Relaxed structures: HfWN2

In HfWN2, a fraction x of the Hf atoms was replaced by Zr. Every composition used one cell of 12 atoms with 3 of these sites, and the atoms and the lattice relaxed.

Hf2ZrW3N6 (P3), relaxed in PBE (VASP):
{"group": "P3", "cell": {"a": 5.268, "c": 5.864}, "sites": [["Hf", "1a", 0, 0, 0.7503], ["Hf", "1b", "1/3", "2/3", 0.5013], ["N", "3d", 0.3467, 0.0556, 0.998], ["N", "3d", 0.3476, 0.0745, 0.5021], ["W", "1b", "1/3", "2/3", 0.9982], ["W", "1c", "2/3", "1/3", 0.2495], ["W", "1c", "2/3", "1/3", 0.7508], ["Zr", "1a", 0, 0, 0.2495]]}

HfZr2W3N6 (P3), relaxed in PBE (VASP):
{"group": "P3", "cell": {"a": 5.276, "c": 5.868}, "sites": [["Hf", "1a", 0, 0, 0.2496], ["N", "3d", 0.3471, 0.0785, 0.4978], ["N", "3d", 0.3472, 0.0556, 0.002], ["W", "1b", "1/3", "2/3", 0.0019], ["W", "1c", "2/3", "1/3", 0.2503], ["W", "1c", "2/3", "1/3", 0.7494], ["Zr", "1a", 0, 0, 0.7505], ["Zr", "1b", "1/3", "2/3", 0.4988]]}
